Computed properties of In2HfCl2Br4 (C2/m)

The starting structure is a calculated one from the Alexandria database (agm004565482).

Method
The geometry is from HSE06 (our DFT code, 420 eV cutoff) under symmetry constraints. Single-point runs followed with r2SCAN+SOC (our DFT code). Values from r2SCAN (our DFT code) follow a separate relaxation.

Computing times, on virtual CPUs of a shared AMD EPYC server
Method | k-points | One run
HSE06 (our DFT code) | 4×4×4 | 2 min on 2 CPUs
HSE06 (VASP) | 2×2×2 | not given
r2SCAN (our DFT code) | 4×4×4 | 50 s on 1 CPU
r2SCAN+SOC (our DFT code) | 4×4×4 | 99 s on 2 CPUs
HISS (our DFT code) | 2×2×2 | 56 s on 1 CPU
One run is the wall time to compute the 9-atom cell from scratch, at fixed geometry with those k-points, plus any analysis of its bands, orbitals and charges, which differs between methods. Semilocal runs correct the energies, forces and stresses of HSE06 (VASP) for a coarse k-mesh, and a single run's time leaves them out.

The formation energy's elemental references include the Br2 molecule.

Structure
data_In2HfCl2Br4
_symmetry_space_group_name_H-M 'C2/m'
_symmetry_Int_Tables_number 12
_cell_length_a 12.788
_cell_length_b 7.57
_cell_length_c 7.715
_cell_angle_alpha 90
_cell_angle_beta 126.2
_cell_angle_gamma 90
loop_
_atom_site_label
_atom_site_fract_x
_atom_site_fract_y
_atom_site_fract_z
Cl1 0.2278 0 0.3025
Br1 0.4548 0.2559 0.1905
In1 0.7541 0 0.2397
Hf1 0 0 0

Hf has 4 Br at 2.63 and 2 Cl at 2.43 Å; In has 4 Br at 3.36 to 3.38 and 1 Cl at 3.40 Å.

Properties
Property | Method and value
Band gap (eV) | HSE06 gives 3.69, r2SCAN gives 2.91, r2SCAN+SOC gives 3.03
Formation energy (eV/atom) | HSE06 gives −1.373, r2SCAN gives −1.478
Volume per atom (Å³) | HSE06 gives 33.48, r2SCAN gives 31.41
Harmonic-mean electron mass (m_e) | r2SCAN gives 1.428
Harmonic-mean hole mass (m_e) | r2SCAN gives 0.76

In HSE06 the gap is indirect; the valence edge is mainly In s and Br p; the conduction edge is mainly Hf d.

Stability
At 0 K, PBEsol in our DFT code finds a vibration that is very soft or unstable.